Relaxed structures: Sb2O5

Biaxial strain was applied to Sb2O5 in the (001) plane. Positive strain is tensile. The atoms and the rest of the lattice relaxed, so that the only stress is the imposed one.

Sb2O5 (Fdd2), relaxed in r2SCAN (doubtful: two programs disagree under PBEsol):
{"group": "Fdd2", "cell": {"a": 9.027, "b": 18.26, "c": 4.907}, "sites": [["O", "8a", 0, 0, 0.1895], ["O", "16b", 0.04, 0.283, 0.9297], ["O", "16b", 0.0761, 0.144, 0.9827], ["Sb", "16b", 0.0788, 0.3017, 0.3048]]}

Sb2O5 (Fdd2), relaxed in PBEsol (doubtful: two programs disagree under PBEsol):
{"group": "Fdd2", "cell": {"a": 8.985, "b": 18.304, "c": 4.916}, "sites": [["O", "8a", 0, 0, 0.1957], ["O", "16b", 0.0422, 0.2838, 0.9244], ["O", "16b", 0.0814, 0.1461, 0.9865], ["Sb", "16b", 0.0781, 0.3016, 0.3032]]}

Sb2O5 (Fdd2), -2% biaxial strain in the (001) plane, relaxed in r2SCAN (doubtful: two programs disagree under PBEsol):
{"group": "Fdd2", "cell": {"a": 8.845, "b": 17.889, "c": 5.046}, "sites": [["O", "8a", 0, 0, 0.1869], ["O", "16b", 0.0405, 0.2859, 0.9311], ["O", "16b", 0.0804, 0.1464, 0.9882], ["Sb", "16b", 0.0755, 0.301, 0.2993]]}

Sb2O5 (Fdd2), -2% biaxial strain in the (001) plane, relaxed in PBEsol (doubtful: two programs disagree under PBEsol):
{"group": "Fdd2", "cell": {"a": 8.805, "b": 17.938, "c": 5.059}, "sites": [["O", "8a", 0, 0, 0.1929], ["O", "16b", 0.0427, 0.2868, 0.9264], ["O", "16b", 0.0848, 0.1482, 0.9916], ["Sb", "16b", 0.0749, 0.3009, 0.2975]]}

Sb2O5 (Fdd2), -1% biaxial strain in the (001) plane, relaxed in r2SCAN (doubtful: two programs disagree under PBEsol):
{"group": "Fdd2", "cell": {"a": 8.935, "b": 18.072, "c": 4.981}, "sites": [["O", "8a", 0, 0, 0.188], ["O", "16b", 0.0402, 0.2844, 0.9307], ["O", "16b", 0.0783, 0.1452, 0.9855], ["Sb", "16b", 0.0771, 0.3014, 0.3019]]}

Sb2O5 (Fdd2), -1% biaxial strain in the (001) plane, relaxed in PBEsol (doubtful: two programs disagree under PBEsol):
{"group": "Fdd2", "cell": {"a": 8.895, "b": 18.121, "c": 4.993}, "sites": [["O", "8a", 0, 0, 0.194], ["O", "16b", 0.0424, 0.2852, 0.9257], ["O", "16b", 0.083, 0.1472, 0.9891], ["Sb", "16b", 0.0765, 0.3012, 0.3002]]}

Sb2O5 (Fdd2), +1% biaxial strain in the (001) plane, relaxed in r2SCAN (doubtful: two programs disagree under PBEsol):
{"group": "Fdd2", "cell": {"a": 9.116, "b": 18.437, "c": 4.825}, "sites": [["O", "8a", 0, 0, 0.1916], ["O", "16b", 0.0402, 0.2817, 0.9281], ["O", "16b", 0.0743, 0.1429, 0.9799], ["Sb", "16b", 0.0803, 0.3019, 0.3082]]}

Sb2O5 (Fdd2), +1% biaxial strain in the (001) plane, relaxed in PBEsol (doubtful: two programs disagree under PBEsol):
{"group": "Fdd2", "cell": {"a": 9.075, "b": 18.487, "c": 4.823}, "sites": [["O", "8a", 0, 0, 0.1981], ["O", "16b", 0.0425, 0.2825, 0.922], ["O", "16b", 0.0802, 0.1452, 0.9839], ["Sb", "16b", 0.0796, 0.3019, 0.307]]}

Sb2O5 (Fdd2), +2% biaxial strain in the (001) plane, relaxed in r2SCAN (doubtful: two programs disagree under PBEsol):
{"group": "Fdd2", "cell": {"a": 9.206, "b": 18.619, "c": 4.704}, "sites": [["O", "8a", 0, 0, 0.1953], ["O", "16b", 0.041, 0.2807, 0.924], ["O", "16b", 0.0733, 0.1419, 0.9771], ["Sb", "16b", 0.0817, 0.3022, 0.3132]]}

Sb2O5 (Fdd2), +2% biaxial strain in the (001) plane, relaxed in PBEsol (doubtful: two programs disagree under PBEsol):
{"group": "Fdd2", "cell": {"a": 9.165, "b": 18.67, "c": 4.629}, "sites": [["O", "8a", 0, 0, 0.205], ["O", "16b", 0.0443, 0.2815, 0.9135], ["O", "16b", 0.0819, 0.1446, 0.9808], ["Sb", "16b", 0.081, 0.3023, 0.3153]]}

Sb2O5 (Fdd2), +2% biaxial strain in the (001) plane, other dimensions held, relaxed in r2SCAN (doubtful: two programs disagree under PBEsol):
{"group": "Fdd2", "cell": {"a": 9.206, "b": 18.619, "c": 4.909}, "sites": [["O", "8a", 0, 0, 0.1844], ["O", "16b", 0.0377, 0.2803, 0.9365], ["O", "16b", 0.0693, 0.1411, 0.9758], ["Sb", "16b", 0.0811, 0.302, 0.3075]]}

Sb2O5 (Fdd2), +2% biaxial strain in the (001) plane, other dimensions held, relaxed in PBEsol (doubtful: two programs disagree under PBEsol):
{"group": "Fdd2", "cell": {"a": 9.165, "b": 18.67, "c": 4.916}, "sites": [["O", "8a", 0, 0, 0.19], ["O", "16b", 0.04, 0.2811, 0.9305], ["O", "16b", 0.075, 0.1435, 0.9807], ["Sb", "16b", 0.0803, 0.3018, 0.3058]]}
